Crystal record: In4N2AsSb (P3m1)

The starting structure is that of InAs (P6_3mc), with 1/2 of the As replaced by N and 1/4 of the As replaced by Sb in one ordered arrangement.

PBEsol: plane-wave DFT (VASP), gave the structure
MACE-MPA-0: machine-learned potential, relaxed for itself
LAK: meta-GGA DFT (VASP), relaxed for itself

Computing times, on virtual CPUs of a shared Intel Xeon server
Method | k-points | One run
PBEsol (VASP) | 8×8×2 | 2.4 min on 1 CPU
LAK (VASP) | 8×8×2 | 4.8 min on 2 CPUs
MACE-MPA-0 | n/a | under 1 s on 1 CPU
One run is the wall time to compute the 8-atom cell from scratch, at fixed geometry with those k-points, plus any analysis of its bands, orbitals and charges, which differs between methods.

A machine-learned potential finds that this structure, once disturbed, distorts and gains at least 97 meV per atom.

The crystal is trigonal, P3m1 (No. 156), with a = 3.936 Å, c = 13.389 Å. Its sites are N 1c (2/3, 1/3, 0.4710), 1b (1/3, 2/3, 0.6687); As 1c (2/3, 1/3, 0.9042); In 1c (2/3, 1/3, 0.3111), 1b (1/3, 2/3, 0.9868), 1c (2/3, 1/3, 0.7041), 1b (1/3, 2/3, 0.5077); Sb 1b (1/3, 2/3, 0.1973).

At 0 K, MACE-MPA-0 finds no imaginary vibration in a supercell of 32 atoms. In PBEsol it is unstable against its elements.

Property | PBEsol | MACE-MPA-0 | LAK
Formation energy (eV/atom) | 0.193 | 0.176 | 0.036
Volume per atom (Å³) | 22.45 | 23.49 | 23.99
Bulk modulus (GPa) | n/a | 58 | n/a

It has no band gap in PBEsol.